Relaxed structures: SiSn

In SiSn, one Si atom in 14 was replaced by Ga or Sb. All runs used one cell of 28 atoms, in which the atoms and the lattice relaxed.

Ga substituting for Si in SiSn (R-3m), 1 in 14, relaxed in PBEsol (VASP):
{"group": "R3", "cell": {"a": 11.019, "c": 21.334}, "sites": [["Ga", "3a", 0, 0, 0.8215], ["Si", "3a", 0, 0, 0.181], ["Si", "9b", 0.0448, 0.2367, 0.4859], ["Si", "9b", 0.049, 0.2431, 0.8484], ["Si", "9b", 0.1405, 0.7122, 0.1812], ["Si", "9b", 0.1446, 0.7146, 0.8176], ["Sn", "3a", 0, 0, 0.303], ["Sn", "3a", 0, 0, 0.6984], ["Sn", "9b", 0.0505, 0.2435, 0.9697], ["Sn", "9b", 0.0515, 0.2392, 0.3645], ["Sn", "9b", 0.1445, 0.7128, 0.3023], ["Sn", "9b", 0.1447, 0.7158, 0.6958]]}

Sb substituting for Si in SiSn (R-3m), 1 in 14, relaxed in PBEsol (VASP):
{"group": "R3", "cell": {"a": 11.222, "c": 21.072}, "sites": [["Sb", "3a", 0, 0, 0.1771], ["Si", "3a", 0, 0, 0.8188], ["Si", "9b", 0.0411, 0.8118, 0.8495], ["Si", "9b", 0.0418, 0.8052, 0.4844], ["Si", "9b", 0.1208, 0.3983, 0.819], ["Si", "9b", 0.1408, 0.437, 0.1795], ["Sn", "3a", 0, 0, 0.3109], ["Sn", "3a", 0, 0, 0.6959], ["Sn", "9b", 0.0486, 0.8133, 0.9728], ["Sn", "9b", 0.0507, 0.8061, 0.3615], ["Sn", "9b", 0.1401, 0.4231, 0.697], ["Sn", "9b", 0.1438, 0.4319, 0.302]]}
